Computed properties of Y5ScTa2O14 (C2/m)

Y5ScTa2O14 was derived from La3TaO7 (Cmcm) by replacing 83.3% of the La by Y in an ordered pattern, then replacing La by Sc.

VASP relaxed the cell in PBEsol, with PBE PAW potentials (O, Sc_sv, Y_sv, Ta_pv), a 520 eV cutoff, Gaussian smearing of 0.02 eV, at least 30 steps in each loop of a response to a field. That geometry also served for mBJ (VASP). A copy was also relaxed with the machine-learned potential SevenNet-l3i5.

Computing times, on virtual CPUs of a shared server
Method | k-points | Work | Runs | Total CPU time
PBEsol (VASP) | 4×4×3 | 4 cells of 22 atoms, relaxed | 31 | 3.4 h
mBJ (VASP) | 4×4×3 | 4 cells of 22 atoms, fixed geometry | 8 | 4.5 h
SevenNet-l3i5 | n/a | 4 cells of 22 atoms, relaxed, some with phonons and elastic constants | 121 | 2.9 min
This crystal was computed as one of a series. A total includes any relaxation, mostly from another method's geometry, and further runs for band edges, spin states, other properties or references, whose cells and meshes can differ.

A machine-learned potential finds that this structure, once disturbed, distorts and gains at least 21 meV per atom.

data_Y5ScTa2O14
_symmetry_space_group_name_H-M 'C2/m'
_symmetry_Int_Tables_number 12
_cell_length_a 7.236
_cell_length_b 10.466
_cell_length_c 7.35
_cell_angle_alpha 90
_cell_angle_beta 90.1
_cell_angle_gamma 90
loop_
_atom_site_label
_atom_site_fract_x
_atom_site_fract_y
_atom_site_fract_z
O1 0.022 0.1279 0.7363
O2 0.305 0.1301 0.0378
O3 0.3094 0.1307 0.4603
O4 0.5872 0 0.2497
Y1 0 0 0
Sc1 0 0 0.5
Y2 0.21 0.2717 0.2544
Ta1 0 0.5 0
Ta2 0 0.5 0.5

Band gap (eV): PBEsol gives 3.40, mBJ gives 4.52
Formation energy (eV/atom): PBEsol gives −3.447, SevenNet-l3i5 gives −3.321
Volume per atom (Å³): PBEsol gives 12.65, SevenNet-l3i5 gives 13.23
Harmonic-mean hole mass (m_e): PBEsol gives 2.45, mBJ gives 2.68

In PBEsol the gap is nearly direct; the valence edge is mainly O p; the conduction edge is mainly Ta d and O p.

At 0 K, SevenNet-l3i5 finds it unstable, with imaginary vibration at the zone centre (down to 184i cm⁻¹).